Relaxed structures: Ag2CuPS4

In Ag2CuPS4, a fraction x of the Ag atoms was replaced by Li. Every composition used one cell of 16 atoms with 4 of these sites, and the atoms and the lattice relaxed.

LiAg3Cu2P2S8 (C2), relaxed in PBEsol (VASP):
{"group": "C2", "cell": {"a": 7.708, "b": 10.037, "c": 7.821, "beta": 90.58}, "sites": [["Ag", "2b", 0, 0.4999, 0.5], ["Ag", "4c", 0.2394, 0.2517, 0.7495], ["Cu", "2a", 0, 0.4958, 0], ["Cu", "2a", 0, 0.9982, 0], ["Li", "2b", 0, 0.0105, 0.5], ["P", "4c", 0.2453, 0.7496, 0.761], ["S", "4c", 0.0271, 0.6296, 0.7686], ["S", "4c", 0.0394, 0.1257, 0.2364], ["S", "4c", 0.2382, 0.8614, 0.5406], ["S", "4c", 0.2496, 0.8798, 0.9703]]}

LiAg3Cu2P2S8 (C2), relaxed in r2SCAN (VASP):
{"group": "C2", "cell": {"a": 7.835, "b": 9.985, "c": 7.955, "beta": 90.44}, "sites": [["Ag", "2b", 0, 0.5016, 0.5], ["Ag", "4c", 0.2383, 0.2521, 0.7511], ["Cu", "2a", 0, 0.4945, 0], ["Cu", "2a", 0, 0.9995, 0], ["Li", "2b", 0, 0.0085, 0.5], ["P", "4c", 0.2449, 0.7496, 0.7606], ["S", "4c", 0.0308, 0.6307, 0.7705], ["S", "4c", 0.044, 0.1255, 0.2375], ["S", "4c", 0.2379, 0.8602, 0.5443], ["S", "4c", 0.2495, 0.8798, 0.9649]]}

LiAgCuPS4 (Aem2), relaxed in PBEsol (VASP):
{"group": "Aem2", "cell": {"a": 7.876, "b": 7.707, "c": 9.969}, "sites": [["Ag", "4b", 0.5, 0, 0.0079], ["Cu", "4a", 0, 0, 0.4966], ["Li", "4c", 0.2421, 0.25, 0.7534], ["P", "4c", 0.2403, 0.25, 0.2492], ["S", "4c", 0.0325, 0.25, 0.3791], ["S", "4c", 0.4653, 0.25, 0.352], ["S", "8d", 0.2305, 0.0295, 0.131]]}

LiAgCuPS4 (Aem2), relaxed in r2SCAN (VASP):
{"group": "Aem2", "cell": {"a": 7.925, "b": 7.734, "c": 10.116}, "sites": [["Ag", "4b", 0.5, 0, 0.0095], ["Cu", "4a", 0, 0, 0.4963], ["Li", "4c", 0.2416, 0.25, 0.7519], ["P", "4c", 0.2395, 0.25, 0.2494], ["S", "4c", 0.0342, 0.25, 0.3777], ["S", "4c", 0.4626, 0.25, 0.3494], ["S", "8d", 0.2287, 0.0315, 0.1329]]}

Li3AgCu2P2S8 (C2), relaxed in PBEsol (VASP):
{"group": "C2", "cell": {"a": 7.686, "b": 9.852, "c": 7.851, "beta": 90.35}, "sites": [["Ag", "2b", 0, 0.9991, 0.5], ["Cu", "2a", 0, 0.0032, 0], ["Cu", "2a", 0, 0.5006, 0], ["Li", "2b", 0, 0.4914, 0.5], ["Li", "4c", 0.2433, 0.246, 0.7565], ["P", "4c", 0.2466, 0.7508, 0.7585], ["S", "4c", 0.0249, 0.8688, 0.768], ["S", "4c", 0.035, 0.3729, 0.2376], ["S", "4c", 0.2394, 0.6426, 0.5358], ["S", "4c", 0.2497, 0.6218, 0.9687]]}

Li3AgCu2P2S8 (C2), relaxed in r2SCAN (VASP):
{"group": "C2", "cell": {"a": 7.733, "b": 9.971, "c": 7.874, "beta": 90.25}, "sites": [["Ag", "2b", 0, 0.9981, 0.5], ["Cu", "2a", 0, 0.0044, 0], ["Cu", "2a", 0, 0.5002, 0], ["Li", "2b", 0, 0.4928, 0.5], ["Li", "4c", 0.245, 0.2467, 0.7558], ["P", "4c", 0.2467, 0.7507, 0.7589], ["S", "4c", 0.0275, 0.8669, 0.7699], ["S", "4c", 0.0366, 0.3709, 0.2383], ["S", "4c", 0.2388, 0.6438, 0.5379], ["S", "4c", 0.2498, 0.6232, 0.9674]]}

Li2CuPS4 (Aem2), relaxed in PBEsol (VASP):
{"group": "Aem2", "cell": {"a": 7.812, "b": 7.692, "c": 9.714}, "sites": [["Cu", "4a", 0, 0, 0.4989], ["Li", "4b", 0.5, 0, 0.0033], ["Li", "4c", 0.2453, 0.25, 0.7523], ["P", "4c", 0.2432, 0.25, 0.2495], ["S", "4c", 0.0297, 0.25, 0.3772], ["S", "4c", 0.463, 0.25, 0.3644], ["S", "8d", 0.2393, 0.031, 0.1272]]}

Li2CuPS4 (Aem2), relaxed in r2SCAN (VASP):
{"group": "Aem2", "cell": {"a": 7.799, "b": 7.739, "c": 9.829}, "sites": [["Cu", "4a", 0, 0, 0.4994], ["Li", "4b", 0.5, 0, 0.0012], ["Li", "4c", 0.244, 0.25, 0.75], ["P", "4c", 0.2443, 0.25, 0.2502], ["S", "4c", 0.0314, 0.25, 0.3764], ["S", "4c", 0.4632, 0.25, 0.364], ["S", "8d", 0.2406, 0.0332, 0.1294]]}
